Computed properties of NiRhAsBi (P3m1)

NiRhAsBi was built from CoRhAsBi (P3m1; itself made from CoAs by substitution) by replacing Co by Ni.

We optimised the atoms and lattice with plane-wave PBE in VASP, keeping the symmetry. We then ran SCAN (VASP) on the result. For comparison we relaxed it with the machine-learned potential PET-OMat-S.

Computing times, on virtual CPUs of a shared server
Method | k-points | One run
PBE (VASP) | 12×12×7 | 2.2 min on 1 CPU
SCAN (VASP) | 12×12×7 | 12 min on 1 CPU
PET-OMat-S | n/a | under 1 s on 1 CPU
One run is the wall time to compute the 4-atom cell from scratch, at fixed geometry with those k-points, plus any analysis of its bands, orbitals and charges, which differs between methods.

A machine-learned potential finds that this structure, once disturbed, distorts and gains at least 52 meV per atom. The density of states is a broadened average over interpolated bands, and can be 20% or more from the value at the Fermi level itself. The properties listed below are for a state with no moment on Ni. The Fermi velocity is from interpolated bands, which at times puts it 10 to 20% too low.

The crystal is trigonal, P3m1 (No. 156), with a = 3.909 Å, c = 5.503 Å. Its sites are Ni 1a (0, 0, 0.016); As 1b (1/3, 2/3, 0.247); Rh 1a (0, 0, 0.474); Bi 1c (2/3, 1/3, 0.763).

At 0 K, PET-OMat-S finds a vibration that is very soft or unstable.

Property | PBE | PET-OMat-S | SCAN
Formation energy (eV/atom) | −0.145 | −0.130 | n/a
Volume per atom (Å³) | 18.21 | 18.15 | n/a
Bulk modulus (GPa) | n/a | 114 | n/a
Density of states at E_F (states/eV per atom) | 0.68 | n/a | 0.62
Mean Fermi velocity (10⁵ m/s) | 5.0 | n/a | 5.3

It has no band gap in PBE, and the states at the Fermi level are mainly Ni d and Rh d.